Relaxed structures: BaPd2P

In BaPd2P, one Pd atom in 16 was replaced by Zn, Ag or Au. All runs used one cell of 32 atoms, in which the atoms and the lattice relaxed.

BaPd2P (I41/amd), relaxed in r2SCAN:
{"group": "I4_1/amd", "origin": 2, "cell": {"a": 5.166, "c": 15.497}, "sites": [["Ba", "4a", 0, 0.25, 0.875], ["P", "4b", 0, 0.25, 0.375], ["Pd", "8d", 0, 0, 0.5]]}

BaPd2P (I41/amd), relaxed in PBEsol:
{"group": "I4_1/amd", "origin": 2, "cell": {"a": 5.136, "c": 15.317}, "sites": [["Ba", "4a", 0, 0.25, 0.875], ["P", "4b", 0, 0.25, 0.375], ["Pd", "8d", 0, 0, 0.5]]}

Zn substituting for Pd in BaPd2P (I41/amd), 1 in 16, relaxed in r2SCAN:
{"group": "C2/m", "cell": {"a": 10.229, "b": 10.379, "c": 16.251, "beta": 107.19}, "sites": [["Ba", "4i", 0.184, 0.5, 0.6241], ["Ba", "4i", 0.1843, 0, 0.6231], ["Ba", "8j", 0.1982, 0.2581, 0.1304], ["P", "4i", 0.0617, 0, 0.8762], ["P", "4i", 0.0651, 0.5, 0.8742], ["P", "8j", 0.066, 0.2481, 0.3744], ["Pd", "2b", 0, 0.5, 0], ["Pd", "4f", 0.25, 0.25, 0.5], ["Pd", "4h", 0, 0.2441, 0.5], ["Pd", "4i", 0.2434, 0, 0.0044], ["Pd", "8j", 0.0028, 0.3754, 0.2512], ["Pd", "8j", 0.008, 0.125, 0.2496], ["Zn", "2a", 0, 0, 0]]}

Zn substituting for Pd in BaPd2P (I41/amd), 1 in 16, relaxed in PBEsol:
{"group": "C2/m", "cell": {"a": 10.161, "b": 10.318, "c": 16.076, "beta": 107.2}, "sites": [["Ba", "4i", 0.1841, 0, 0.6234], ["Ba", "4i", 0.1842, 0.5, 0.6238], ["Ba", "8j", 0.1984, 0.258, 0.1306], ["P", "4i", 0.0641, 0, 0.8757], ["P", "4i", 0.0654, 0.5, 0.874], ["P", "8j", 0.0662, 0.2479, 0.3744], ["Pd", "2b", 0, 0.5, 0], ["Pd", "4f", 0.25, 0.25, 0.5], ["Pd", "4h", 0, 0.2429, 0.5], ["Pd", "4i", 0.2437, 0, 0.0045], ["Pd", "8j", 0.0031, 0.3754, 0.2513], ["Pd", "8j", 0.0085, 0.125, 0.2495], ["Zn", "2a", 0, 0, 0]]}

Ag substituting for Pd in BaPd2P (I41/amd), 1 in 16, relaxed in r2SCAN:
{"group": "C2/m", "cell": {"a": 10.335, "b": 10.361, "c": 16.303, "beta": 107.59}, "sites": [["Ag", "2a", 0, 0, 0], ["Ba", "4i", 0.1855, 0.5, 0.6243], ["Ba", "4i", 0.1859, 0, 0.6233], ["Ba", "8j", 0.1935, 0.2555, 0.1294], ["P", "4i", 0.0651, 0.5, 0.8746], ["P", "4i", 0.0732, 0, 0.8726], ["P", "8j", 0.0656, 0.2505, 0.3752], ["Pd", "2b", 0, 0.5, 0], ["Pd", "4f", 0.25, 0.25, 0.5], ["Pd", "4h", 0, 0.2488, 0.5], ["Pd", "4i", 0.2489, 0.5, 0.9999], ["Pd", "8j", 0.001, 0.3754, 0.2506], ["Pd", "8j", 0.0038, 0.1253, 0.2514]]}

Ag substituting for Pd in BaPd2P (I41/amd), 1 in 16, relaxed in PBEsol:
{"group": "C2/m", "cell": {"a": 10.275, "b": 10.304, "c": 16.1, "beta": 107.54}, "sites": [["Ag", "2a", 0, 0, 0], ["Ba", "4i", 0.1853, 0.5, 0.6243], ["Ba", "4i", 0.1856, 0, 0.6233], ["Ba", "8j", 0.1942, 0.2557, 0.1295], ["P", "4i", 0.0655, 0.5, 0.8744], ["P", "4i", 0.0745, 0, 0.8727], ["P", "8j", 0.066, 0.25, 0.3751], ["Pd", "2b", 0, 0.5, 0], ["Pd", "4f", 0.25, 0.25, 0.5], ["Pd", "4h", 0, 0.2483, 0.5], ["Pd", "4i", 0.2489, 0.5, 0.9995], ["Pd", "8j", 0.0022, 0.3753, 0.2506], ["Pd", "8j", 0.005, 0.1252, 0.251]]}

Au substituting for Pd in BaPd2P (I41/amd), 1 in 16, relaxed in r2SCAN:
{"group": "C2/m", "cell": {"a": 10.363, "b": 10.352, "c": 16.284, "beta": 107.71}, "sites": [["Au", "2c", 0, 0, 0.5], ["Ba", "4i", 0.1857, 0, 0.1237], ["Ba", "4i", 0.1858, 0.5, 0.1241], ["Ba", "8j", 0.1918, 0.2544, 0.628], ["P", "4i", 0.0625, 0.5, 0.3741], ["P", "4i", 0.0714, 0, 0.3742], ["P", "8j", 0.0654, 0.2491, 0.8752], ["Pd", "2d", 0, 0.5, 0.5], ["Pd", "4e", 0.25, 0.25, 0], ["Pd", "4g", 0, 0.2474, 0], ["Pd", "4i", 0.2473, 0.5, 0.4984], ["Pd", "8j", 0.0017, 0.3752, 0.7511], ["Pd", "8j", 0.0035, 0.1253, 0.7503]]}

Au substituting for Pd in BaPd2P (I41/amd), 1 in 16, relaxed in PBEsol:
{"group": "C2/m", "cell": {"a": 10.297, "b": 10.294, "c": 16.098, "beta": 107.71}, "sites": [["Au", "2c", 0, 0, 0.5], ["Ba", "4i", 0.1855, 0.5, 0.1244], ["Ba", "4i", 0.1856, 0, 0.1236], ["Ba", "8j", 0.1924, 0.2544, 0.6283], ["P", "4i", 0.0629, 0.5, 0.3739], ["P", "4i", 0.0728, 0, 0.374], ["P", "8j", 0.0656, 0.2488, 0.8752], ["Pd", "2d", 0, 0.5, 0.5], ["Pd", "4e", 0.25, 0.25, 0], ["Pd", "4g", 0, 0.2473, 0], ["Pd", "4i", 0.2474, 0.5, 0.4981], ["Pd", "8j", 0.0028, 0.3752, 0.7511], ["Pd", "8j", 0.0036, 0.1252, 0.7502]]}
